Monoclinic Ba2CuNiO4 from first principles

This crystal was derived from BaNiO2 (Cmcm) by replacing 50% of the Ni by Cu in an ordered pattern.

How was it computed?
HSE06: hybrid DFT (our DFT code), gave the structure
r2SCAN: meta-GGA DFT (our DFT code), relaxed for itself
PBEsol+SOC: plane-wave DFT (VASP), at the HSE06 geometry

Computing times, on virtual CPUs of a shared AMD EPYC server
Method | k-points | One run
HSE06 (our DFT code) | 4×4×5 | 2 min on 2 CPUs
r2SCAN (our DFT code) | 7×7×8 | 3.8 min on 1 CPU
PBEsol+SOC (VASP) | 7×7×8 | not given
mBJ (VASP) | 7×7×8 | not given
PBEsol+DMFT (w2dynamics) | 8×8×8 | not given
One run is the wall time to compute the 8-atom cell from scratch, at fixed geometry with those k-points, plus any analysis of its bands, orbitals and charges, which differs between methods. Semilocal runs correct the energies, forces and stresses of HSE06 (our DFT code) for a coarse k-mesh, and a single run's time leaves them out. DMFT's k-points and times are for primitive cells, which can have fewer atoms, and one run covers its bands and all the iterations of its loop.

Bulk Ba2CuNiO4 was computed with parallel spins. At its relaxed geometry under PBEsol, the lower of two antiparallel starts ends within 15 meV per magnetic atom, so the true order is left open. That test may not hold for HSE06, which finds much larger moments.

Where are the atoms?
The crystal is monoclinic (C2/m). Its primitive cell in fractional coordinates:
a, b, c = 5.433, 5.433, 4.788 Å; α, β, γ = 89.4°, 90.6°, 115.11°
O 0.1359 0.304 0.7605
O 0.8641 0.696 0.2395
O 0.304 0.1359 0.2395
O 0.696 0.8641 0.7605
Cu 0 0 0.5
Ni 0 0 0
Ba 0.652 0.348 0.7611
Ba 0.348 0.652 0.2389

What does the calculation predict?
Band gap (eV): HSE06 gives 2.99, r2SCAN gives 0.99, PBEsol+SOC gives 0.34
Formation energy (eV/atom): HSE06 gives −1.871, r2SCAN gives −1.960
Spin moment per atom (μB): HSE06 gives 0.12, r2SCAN gives 0.12, PBEsol+SOC gives 0.12
Volume per atom (Å³): HSE06 gives 16.00, r2SCAN gives 15.90

TASK in the program GPAW has no result, as it didn't converge within the allowed steps. The hybrid SOGGA11-X in the program VASP has no result, as it failed a test of convergence. Dynamical mean-field theory (PBEsol+DMFT in w2dynamics; U = 9.4 eV and J = 0.98 eV on Cu d; U = 8.9 eV and J = 0.93 eV on Ni d; a static U of 8 eV on O p) describes the paramagnet at 600 K. Such results depend on U and J, and a gap is typically 0.6 eV off. The paramagnet is an insulator, whose states are 46% Cu and Ni d just below the gap and 52% just above. It has a gap of about 1.1 eV and unscreened d moments of up to 0.8 μB.

What is known of its stability?
At 0 K, HSE06 finds no imaginary vibration at the zone centre. Its HSE06 energy of mixing from BaNiO2 and BaCuO2 in the Cmcm structure is −6 meV/atom.